Relaxed structures: LaScHfPt2

The amount of Zr in LaScHfPt2 was varied, by putting it in place of one Hf atom in cells of 45 and 25 atoms. In each cell the atoms and the lattice relaxed.

LaScHfPt2 (I-4m2), relaxed in PBEsol (our DFT code):
{"group": "I-4m2", "cell": {"a": 4.536, "c": 10.834}, "sites": [["Hf", "2c", 0, 0.5, 0.25], ["La", "2a", 0, 0, 0], ["Pt", "4e", 0, 0, 0.3788], ["Sc", "2d", 0, 0.5, 0.75]]}

LaScHfPt2 (I-4m2), relaxed in vdW-DF3-opt1 (Quantum ESPRESSO):
{"group": "I-4m2", "cell": {"a": 4.534, "c": 10.875}, "sites": [["Hf", "2c", 0, 0.5, 0.25], ["La", "2a", 0, 0, 0], ["Pt", "4e", 0, 0, 0.3782], ["Sc", "2d", 0, 0.5, 0.75]]}

LaScHfPt2 (I-4m2), relaxed in HSE06 (our DFT code):
{"group": "I-4m2", "cell": {"a": 4.585, "c": 10.908}, "sites": [["Hf", "2c", 0, 0.5, 0.25], ["La", "2a", 0, 0, 0], ["Pt", "4e", 0, 0, 0.379], ["Sc", "2d", 0, 0.5, 0.75]]}

Zr substituting for Hf in LaScHfPt2 (I-4m2), 11.1% Zr, relaxed in r2SCAN (our DFT code):
{"group": "I-4m2", "cell": {"a": 13.715, "c": 10.967}, "sites": [["Hf", "8g", 0.1666, 0.1666, 0], ["Hf", "8i", 0, 0.3335, 0.5001], ["La", "2d", 0, 0.5, 0.75], ["La", "8h", 0.1666, 0.3334, 0.25], ["La", "8i", 0, 0.1674, 0.7501], ["Pt", "4f", 0, 0.5, 0.1286], ["Pt", "8i", 0, 0.1667, 0.1286], ["Pt", "8i", 0, 0.168, 0.3711], ["Pt", "16j", 0.1665, 0.3332, 0.8714], ["Sc", "2a", 0, 0, 0], ["Sc", "8g", 0.1671, 0.1671, 0.5], ["Sc", "8i", 0, 0.3333, 0.0001], ["Zr", "2b", 0, 0, 0.5]]}

Zr substituting for Hf in LaScHfPt2 (I-4m2), 11.1% Zr, relaxed in PBEsol (our DFT code):
{"group": "I-4m2", "cell": {"a": 13.6, "c": 10.858}, "sites": [["Hf", "8g", 0.1666, 0.1666, 0.5], ["Hf", "8i", 0, 0.3335, 0.0001], ["La", "2c", 0, 0.5, 0.25], ["La", "8h", 0.1666, 0.3334, 0.75], ["La", "8i", 0, 0.1672, 0.2501], ["Pt", "4f", 0, 0.5, 0.6288], ["Pt", "8i", 0, 0.1667, 0.6288], ["Pt", "8i", 0, 0.1678, 0.8711], ["Pt", "16j", 0.1666, 0.3332, 0.3712], ["Sc", "2b", 0, 0, 0.5], ["Sc", "8g", 0.1671, 0.1671, 0], ["Sc", "8i", 0, 0.3333, 0.5], ["Zr", "2a", 0, 0, 0]]}

Zr substituting for Hf in LaScHfPt2 (I-4m2), 20% Zr, relaxed in r2SCAN (our DFT code):
{"group": "I-4", "cell": {"a": 10.229, "c": 10.963}, "sites": [["Hf", "8g", 0.0999, 0.7002, 0.4997], ["La", "2d", 0, 0.5, 0.75], ["La", "8g", 0.1008, 0.2004, 0.25], ["Pt", "4f", 0, 0.5, 0.1286], ["Pt", "8g", 0.0999, 0.2001, 0.6285], ["Pt", "8g", 0.1009, 0.2017, 0.8713], ["Sc", "2b", 0, 0, 0.5], ["Sc", "8g", 0.1001, 0.6992, 0], ["Zr", "2a", 0, 0, 0]]}

Zr substituting for Hf in LaScHfPt2 (I-4m2), 20% Zr, relaxed in PBEsol (our DFT code):
{"group": "I-4", "cell": {"a": 10.15, "c": 10.837}, "sites": [["Hf", "8g", 0.0999, 0.7002, 0.4997], ["La", "2d", 0, 0.5, 0.75], ["La", "8g", 0.1006, 0.2003, 0.25], ["Pt", "4f", 0, 0.5, 0.1287], ["Pt", "8g", 0.0999, 0.2001, 0.6287], ["Pt", "8g", 0.1007, 0.2013, 0.8713], ["Sc", "2b", 0, 0, 0.5], ["Sc", "8g", 0.1002, 0.6993, 0], ["Zr", "2a", 0, 0, 0]]}

Zr substituting for Hf in LaScHfPt2 (I-4m2), 20% Zr, relaxed in vdW-DF3-opt1 (Quantum ESPRESSO):
{"group": "I-4", "cell": {"a": 10.146, "c": 10.884}, "sites": [["Hf", "8g", 0.0999, 0.7002, 0.4996], ["La", "2d", 0, 0.5, 0.75], ["La", "8g", 0.1008, 0.2, 0.2501], ["Pt", "4f", 0, 0.5, 0.1283], ["Pt", "8g", 0.0999, 0.2002, 0.628], ["Pt", "8g", 0.1009, 0.2018, 0.8717], ["Sc", "2b", 0, 0, 0.5], ["Sc", "8g", 0.1001, 0.6993, 0.0002], ["Zr", "2a", 0, 0, 0]]}

Zr substituting for Hf in LaScHfPt2 (I-4m2), 20% Zr, relaxed in HSE06 (our DFT code):
{"group": "I-4", "cell": {"a": 10.26, "c": 10.903}, "sites": [["Hf", "8g", 0.1, 0.7002, 0.4998], ["La", "2d", 0, 0.5, 0.75], ["La", "8g", 0.1007, 0.2002, 0.2498], ["Pt", "4f", 0, 0.5, 0.1289], ["Pt", "8g", 0.0998, 0.2001, 0.6289], ["Pt", "8g", 0.1006, 0.2012, 0.8713], ["Sc", "2b", 0, 0, 0.5], ["Sc", "8g", 0.1002, 0.6992, 0.0001], ["Zr", "2a", 0, 0, 0]]}
